Orthorhombic ZrPd6Pt2 from first principles

ZrPd6Pt2 was derived from TiPt8 (I4/mmm) by replacing Ti by Zr, then replacing 75% of the Pt by Pd in an ordered pattern.

We optimised the atoms and lattice with plane-wave r2SCAN in our DFT code, keeping the symmetry. We then ran AM05 (VASP) on the result. For comparison we relaxed it with PBEsol (our DFT code) and the machine-learned potential PET-OMat-S.

Computing times, on virtual CPUs of a shared AMD EPYC server
Method | k-points | One run
r2SCAN (our DFT code) | 9×9×9 | 2.3 min on 1 CPU
PBEsol (our DFT code) | 9×9×9 | 90 s on 1 CPU
AM05 (VASP) | 9×9×9 | not given
r2SCAN+SOC (our DFT code) | 9×9×9 | 91 s on 4 CPUs
PET-OMat-S | n/a | under 1 s on 1 CPU
One run is the wall time to compute the 9-atom cell from scratch, at fixed geometry with those k-points, plus any analysis of its bands, orbitals and charges, which differs between methods.

The density of states is a broadened average over interpolated bands, and can be 20% or more from the value at the Fermi level itself. The k-mesh alone can make changes of about 3% in the density of states, so its trend here is hardly resolved.

data_ZrPd6Pt2
_symmetry_space_group_name_H-M 'Immm'
_symmetry_Int_Tables_number 71
_cell_length_a 3.944
_cell_length_b 8.367
_cell_length_c 8.432
_cell_angle_alpha 90
_cell_angle_beta 90
_cell_angle_gamma 90
loop_
_atom_site_label
_atom_site_fract_x
_atom_site_fract_y
_atom_site_fract_z
Zr1 0 0 0
Pd1 0 0.3333 0.3338
Pd2 0 0.3339 0
Pt1 0 0 0.331

Property | r2SCAN | PBEsol | PET-OMat-S | AM05
Formation energy (eV/atom) | −0.480 | −0.462 | −0.468 | n/a
Volume per atom (Å³) | 15.46 | 15.11 | 15.81 | n/a
Bulk modulus (GPa) | n/a | 216 | 180 | n/a
Density of states within 0.4 eV of E_F (states/eV per atom) | 0.83 | 0.87 | n/a | 0.90
Shear modulus (GPa) | n/a | 76 | 61 | n/a
Debye temperature from elasticity (K) | n/a | 319 | 289 | n/a

It has no band gap in r2SCAN, and the states at the Fermi level are mainly Pd d and Pt d. The force field EAM disagrees on the shear modulus, giving 38 GPa.

At 0 K, r2SCAN finds no imaginary vibration at the zone centre. Its r2SCAN energy of mixing from ZrPt8 and ZrPd8 in the I4/mmm structure is −6 meV/atom.